Relaxed structures: Sn2SSe3

Biaxial strain was applied to Sn2SSe3 in the (0001) plane. Positive strain is tensile. The atoms and the rest of the lattice relaxed, so that the only stress is the imposed one.

Sn2SSe3 (P3m1), -1% biaxial strain in the (0001) plane, relaxed in PBE+D3(BJ):
{"group": "P3m1", "cell": {"a": 3.759, "c": 12.032}, "sites": [["S", "1a", 0, 0, 0.8716], ["Se", "1a", 0, 0, 0.3683], ["Se", "1c", "2/3", "1/3", 0.1268], ["Se", "1c", "2/3", "1/3", 0.6374], ["Sn", "1b", "1/3", "2/3", 0.5031], ["Sn", "1b", "1/3", "2/3", 0.9928]]}

Sn2SSe3 (P3m1), +1% biaxial strain in the (0001) plane, relaxed in PBE+D3(BJ):
{"group": "P3m1", "cell": {"a": 3.835, "c": 11.777}, "sites": [["S", "1a", 0, 0, 0.8707], ["Se", "1a", 0, 0, 0.3678], ["Se", "1c", "2/3", "1/3", 0.127], ["Se", "1c", "2/3", "1/3", 0.6385], ["Sn", "1b", "1/3", "2/3", 0.5035], ["Sn", "1b", "1/3", "2/3", 0.9924]]}

Sn2SSe3 (P3m1), +2% biaxial strain in the (0001) plane, relaxed in PBE+D3(BJ):
{"group": "P3m1", "cell": {"a": 3.873, "c": 11.629}, "sites": [["S", "1a", 0, 0, 0.87], ["Se", "1a", 0, 0, 0.3674], ["Se", "1c", "2/3", "1/3", 0.1274], ["Se", "1c", "2/3", "1/3", 0.6393], ["Sn", "1b", "1/3", "2/3", 0.5037], ["Sn", "1b", "1/3", "2/3", 0.9922]]}

Sn2SSe3 (P3m1), +2% biaxial strain in the (0001) plane, other dimensions held, relaxed in PBE+D3(BJ):
{"group": "P3m1", "cell": {"a": 3.873, "c": 11.912}, "sites": [["S", "1a", 0, 0, 0.873], ["Se", "1a", 0, 0, 0.3699], ["Se", "1c", "2/3", "1/3", 0.1249], ["Se", "1c", "2/3", "1/3", 0.6361], ["Sn", "1b", "1/3", "2/3", 0.5034], ["Sn", "1b", "1/3", "2/3", 0.9926]]}
